Magnetic moments of SrCo8P5 (Pmmn)

The starting structure is that of EuCo8P5 (Pmmn), with Eu replaced by Sr.

Method
VASP relaxed the atoms and the lattice in PBE, with PBE PAW potentials (P, Co, Sr_sv), a 520 eV cutoff, Gaussian smearing of 0.1 eV and 8×3×3 k-points along the computed cell's own vectors. The spins are collinear and spin–orbit coupling is left out, so no moment has an orbital part. An atom's moment is the part within a sphere round it, so the atoms' moments needn't add up to the cell's.

Computing times, on virtual CPUs of a shared server
Method | k-points | Work | Runs | Total CPU time
PBE (VASP) | 8×3×3 | 1 cell of 28 atoms, relaxed | 2 | 2.8 h
A total includes any relaxation, mostly from another method's geometry, and further runs for band edges, spin states, other properties or references, whose cells and meshes can differ.

The PBE formation energy is against the pure elements, each relaxed by the same method, and has no fitted corrections. In a test on known compounds, such values lay typically 0.05 eV per atom from measured enthalpies, and over 0.18 in one case of ten. It doesn't show whether the crystal is stable against other compounds.

Structure
The crystal is orthorhombic (Pmmn). Its 28-atom cell in POSCAR format:
SrCo8P5
1.0
3.5458 0 0
0 10.5068 0
0 0 9.2842
P Co Sr
10 16 2
Direct
0 0.692 0.6599
0 0.3782 0.0688
0 0 0.6146
0.5 0.192 0.3401
0.5 0.1218 0.9312
0.5 0.808 0.3401
0 0.6218 0.0688
0 0.308 0.6599
0.5 0.5 0.3854
0.5 0.8782 0.9312
0 0.1676 0.4807
0 0.5 0.5418
0.5 0.2551 0.1107
0.5 0.3324 0.5193
0.5 0.5 0.1515
0.5 0.143 0.6969
0.5 0 0.4582
0 0.643 0.3031
0 0 0.8485
0 0.357 0.3031
0.5 0.6676 0.5193
0.5 0.857 0.6969
0 0.2449 0.8893
0.5 0.7449 0.1107
0 0.8324 0.4807
0 0.7551 0.8893
0.5 0.5 0.8221
0 0 0.1779

Spin moments in μB, in the same order of atoms:
PBE: 0.00 0.00 0.00 0.00 0.00 0.00 0.00 0.00 0.00 0.00 0.00 0.00 0.00 0.00 0.00 0.00 0.00 0.00 0.00 0.00 0.00 0.00 0.00 0.00 0.00 0.00 0.00 0.00

Results
Net spin moment of the 28-atom cell: PBE gives 0.00 μB
Formation energy: PBE gives −0.668 eV/atom
Volume: PBE gives 12.35 Å³ per atom

In PBE the state given has no atom with a moment of 0.1 μB or more, and no gap or one of under 0.1 eV. Its spins started with sizes of 2.5 μB on Co. The crystal was relaxed from a start with parallel spins. No antiparallel start was tried, and one might keep its moments. The relaxation kept the symmetry of the atoms and their starting spins. Any distortions of under 0.02 Å were then averaged out.